Relaxed structures: W2MoN3

In W2MoN3, one Mo atom in 6 was replaced by V or In. All runs used one cell of 36 atoms, in which the atoms and the lattice relaxed.

W2MoN3 (Cm), relaxed in r2SCAN:
{"group": "Cm", "cell": {"a": 7.566, "b": 2.861, "c": 5.733, "beta": 100.67}, "sites": [["Mo", "2a", 0.3323, 0.5, 0.832], ["N", "2a", 0.1061, 0, 0.7744], ["N", "2a", 0.2761, 0.5, 0.4378], ["N", "2a", 0.4513, 0, 0.1217], ["W", "2a", 0.0011, 0.5, 0.5027], ["W", "2a", 0.1666, 0, 0.1647]]}

W2MoN3 (Cm), relaxed in r2SCAN+D3(BJ):
{"group": "Cm", "cell": {"a": 7.548, "b": 2.85, "c": 5.713, "beta": 100.6}, "sites": [["Mo", "2a", 0.3323, 0.5, 0.8322], ["N", "2a", 0.1062, 0, 0.7746], ["N", "2a", 0.2761, 0.5, 0.4381], ["N", "2a", 0.4511, 0, 0.1212], ["W", "2a", 0.001, 0.5, 0.5026], ["W", "2a", 0.1667, 0, 0.1646]]}

V substituting for Mo in W2MoN3 (Cm), 1 in 6, relaxed in r2SCAN:
36
Lattice="7.5482 0 -0.0385 -2.7284 4.2833 -5.597 2.7284 4.2833 5.597" pbc="T T T"
N 0.558 4.283 -4.918
W -1.637 4.283 -4.668
N -1.091 2.857 -3.136
N 2.684 4.283 -3.114
N -1.091 5.71 -3.136
W 4.293 2.86 -2.806
W 0.554 4.283 -2.77
W 4.293 5.706 -2.806
N 4.802 1.43 -1.298
N 4.754 4.283 -1.287
N 4.802 7.136 -1.298
N 1.089 2.878 -1.249
N 1.089 5.688 -1.249
Mo 2.686 1.439 -0.961
Mo 6.466 2.863 -0.974
V 2.685 4.283 -0.952
Mo 6.466 5.703 -0.974
Mo 2.686 7.127 -0.961
N 7.044 1.428 0.636
N 3.25 2.875 0.628
N 7.053 4.283 0.632
N 3.25 5.691 0.628
N 7.044 7.138 0.636
W 4.853 1.43 0.9
W 1.091 2.862 0.916
W 4.834 4.283 0.873
W 1.091 5.705 0.916
W 4.853 7.137 0.9
N 5.389 2.857 2.419
N 1.626 4.283 2.449
N 5.389 5.709 2.419
W 3.259 2.852 2.8
W 7.025 4.283 2.777
W 3.259 5.714 2.8
N 3.772 4.283 4.328
Mo 9.196 4.283 4.634

V substituting for Mo in W2MoN3 (Cm), 1 in 6, relaxed in PBE:
36
Lattice="7.5817 0 -0.0398 -2.7397 4.3034 -5.6214 2.7397 4.3034 5.6214" pbc="T T T"
N 0.56 4.303 -4.943
W -1.642 4.303 -4.69
N -1.095 2.87 -3.148
N 2.696 4.303 -3.127
N -1.095 5.737 -3.148
W 4.312 2.873 -2.819
W 0.557 4.303 -2.782
W 4.312 5.733 -2.819
N 4.825 1.437 -1.303
N 1.095 2.891 -1.255
N 4.777 4.303 -1.293
N 1.095 5.716 -1.255
N 4.825 7.17 -1.303
Mo 2.698 1.444 -0.963
Mo 6.495 2.875 -0.979
V 2.698 4.303 -0.956
Mo 6.495 5.731 -0.979
Mo 2.698 7.163 -0.963
N 7.075 1.434 0.636
N 3.263 2.888 0.628
N 7.081 4.303 0.63
N 3.263 5.719 0.628
N 7.075 7.173 0.636
W 4.876 1.437 0.902
W 1.096 2.874 0.919
W 4.855 4.303 0.875
W 1.096 5.733 0.919
W 4.876 7.17 0.902
N 5.412 2.87 2.431
N 5.412 5.737 2.431
N 1.631 4.303 2.459
W 3.272 2.866 2.813
W 7.053 4.303 2.788
W 3.272 5.741 2.813
N 3.788 4.303 4.348
Mo 9.235 4.303 4.652

V substituting for Mo in W2MoN3 (Cm), 1 in 6, relaxed in r2SCAN+D3(BJ):
36
Lattice="7.5267 0 -0.0348 -2.7233 4.2688 -5.5812 2.7233 4.2688 5.5812" pbc="T T T"
N 0.555 4.269 -4.904
W -1.634 4.269 -4.656
N -1.09 2.847 -3.127
N 2.675 4.269 -3.1
N -1.09 5.691 -3.127
W 4.278 2.85 -2.797
W 0.55 4.269 -2.763
W 4.278 5.688 -2.797
N 4.791 1.426 -1.289
N 4.744 4.269 -1.279
N 4.791 7.112 -1.289
N 1.084 2.869 -1.245
N 1.084 5.668 -1.245
Mo 2.677 1.435 -0.956
Mo 6.446 2.854 -0.969
Mo 6.446 5.684 -0.969
Mo 2.677 7.103 -0.956
V 2.678 4.269 -0.946
N 7.023 1.423 0.635
N 3.24 2.866 0.624
N 7.033 4.269 0.634
N 3.24 5.671 0.624
N 7.023 7.114 0.635
W 4.841 1.425 0.899
W 1.088 2.852 0.913
W 4.822 4.269 0.872
W 1.088 5.686 0.913
W 4.841 7.113 0.899
N 5.375 2.848 2.416
N 1.624 4.269 2.446
N 5.375 5.69 2.416
W 3.249 2.843 2.792
W 7.004 4.269 2.772
W 3.249 5.695 2.792
N 3.767 4.269 4.319
Mo 9.171 4.269 4.623
